Relaxed structures: Nb

In pure Nb, every Nb atom was replaced by Ti, Mo or In. Each began in the structure of Nb, and the atoms and the lattice relaxed within its symmetry.

Mo (Im-3m), relaxed in optB88-vdW (CP2K):
{"group": "Im-3m", "cell": {"a": 3.162}, "sites": [["Mo", "2a", 0, 0, 0]]}
